Relaxed structures: MnSb2F12

Sheets with different numbers of (001) layers were taken from layered MnSb2F12, stacked as in the bulk. Each sheet stands free in vacuum, and its atoms and in-plane lattice relaxed.

MnSb2F12 (P-1), spin-polarized, relaxed in r2SCAN+rVV10:
{"group": "P-1", "cell": {"a": 4.986, "b": 5.486, "c": 8.543, "alpha": 74.41, "beta": 89.86, "gamma": 63.15}, "sites": [["F", "2i", 0.0287, 0.7656, 0.4354], ["F", "2i", 0.0352, 0.7623, 0.1292], ["F", "2i", 0.0513, 0.7568, 0.7879], ["F", "2i", 0.4338, 0.2284, 0.7049], ["F", "2i", 0.4664, 0.2416, 0.0466], ["F", "2i", 0.498, 0.2296, 0.3661], ["Mn", "1h", 0.5, 0.5, 0.5], ["Sb", "2i", 0.2421, 0.985, 0.7707]]}

MnSb2F12 (P-1), spin-polarized, relaxed in rVV10:
{"group": "P-1", "cell": {"a": 5.079, "b": 5.544, "c": 8.73, "alpha": 74.34, "beta": 89.81, "gamma": 63.12}, "sites": [["F", "2i", 0.035, 0.7592, 0.1285], ["F", "2i", 0.0352, 0.7619, 0.4354], ["F", "2i", 0.0493, 0.7544, 0.7902], ["F", "2i", 0.432, 0.2327, 0.7022], ["F", "2i", 0.4654, 0.2426, 0.0479], ["F", "2i", 0.4996, 0.7681, 0.6327], ["Mn", "1h", 0.5, 0.5, 0.5], ["Sb", "2i", 0.2398, 0.9854, 0.7708]]}

A sheet of MnSb2F12 (P-1), 1 layer, spin-polarized, relaxed in r2SCAN+rVV10:
15
Lattice="4.9724 -0.019 0 -2.4726 4.9003 0 0 0 20.5271" pbc="T T F"
F 0.44 3.569 6.558
F 4.57 0.771 7.211
F 2.836 3.105 7.883
Sb 1.334 4.199 8.047
F 2.259 0.336 8.586
F 0.574 2.805 9.174
F 4.558 -0.015 9.723
Mn 1.269 1.142 10.264
F 2.953 2.279 10.804
F -0.509 4.378 11.353
F 0.279 1.947 11.941
Sb -1.269 2.985 12.481
F 2.202 4.059 12.644
F 2.941 1.494 13.316
F -0.375 3.615 13.969

A sheet of MnSb2F12 (P-1), 1 layer, spin-polarized, relaxed in rVV10:
15
Lattice="5.0767 -0.004 0 -2.5095 4.9388 0 0 0 20.5271" pbc="T T F"
F 0.446 3.612 6.49
F 4.646 0.825 7.124
F 2.915 3.151 7.801
Sb 1.382 4.259 7.992
F 2.308 0.374 8.574
F 0.62 2.829 9.16
F 4.681 0.024 9.701
Mn 1.299 1.156 10.264
F 2.994 2.284 10.826
F -0.531 4.422 11.368
F 0.29 1.938 11.953
Sb -1.293 2.993 12.536
F 2.25 4.097 12.727
F 3.029 1.483 13.403
F -0.357 3.64 14.037

A sheet of MnSb2F12 (P-1), 2 layers, spin-polarized, relaxed in r2SCAN+rVV10:
30
Lattice="4.981 -0.0138 0 -2.4718 4.9013 0 0 0 28.8519" pbc="T T F"
F 0.456 3.557 6.649
F 4.584 0.758 7.305
F 2.85 3.093 7.976
Sb 1.348 4.186 8.139
F 2.27 0.322 8.676
F 0.585 2.793 9.264
F 2.099 4.872 9.815
Mn 1.275 1.125 10.35
F 2.971 2.253 10.878
F -0.512 4.36 11.442
F 0.282 1.933 12.022
Sb -1.273 2.96 12.558
F 2.192 4.02 12.698
F 2.953 1.454 13.374
F -0.376 3.6 14.046
F 0.485 0.989 14.806
F 2.137 3.121 15.478
F 2.897 0.555 16.154
Sb 1.382 1.629 16.294
F -0.173 2.656 16.83
F 0.621 0.229 17.41
F 2.119 2.322 17.974
Mn -1.166 3.464 18.502
F 0.519 4.605 19.037
F -0.477 1.796 19.587
F 2.819 4.254 20.176
Sb 3.742 0.389 20.713
F 2.24 1.483 20.876
F 0.505 3.817 21.547
F -0.347 1.032 22.203

A sheet of MnSb2F12 (P-1), 2 layers, spin-polarized, relaxed in rVV10:
30
Lattice="5.0817 -0.0027 0 -2.5107 4.9401 0 0 0 28.8519" pbc="T T F"
F 0.426 3.624 6.485
F 4.623 0.84 7.121
F 2.899 3.165 7.792
Sb 1.363 4.27 7.987
F 2.287 0.381 8.57
F 0.603 2.839 9.155
F 4.665 0.032 9.697
Mn 1.279 1.164 10.256
F 2.987 2.283 10.8
F -0.557 4.431 11.365
F 0.27 1.949 11.941
Sb -1.322 2.992 12.517
F 2.213 4.078 12.683
F 3.014 1.46 13.357
F -0.383 3.64 14.023
F 0.504 0.991 14.829
F 2.189 3.169 15.495
F 2.99 0.55 16.169
Sb 1.443 1.639 16.335
F -0.149 2.682 16.911
F 0.679 0.2 17.487
F 2.216 2.346 18.051
Mn -1.157 3.467 18.595
F 0.538 4.596 19.155
F -0.482 1.792 19.697
F 2.916 4.247 20.282
Sb 3.839 0.358 20.865
F 2.304 1.464 21.06
F 0.58 3.789 21.731
F -0.305 1.007 22.367
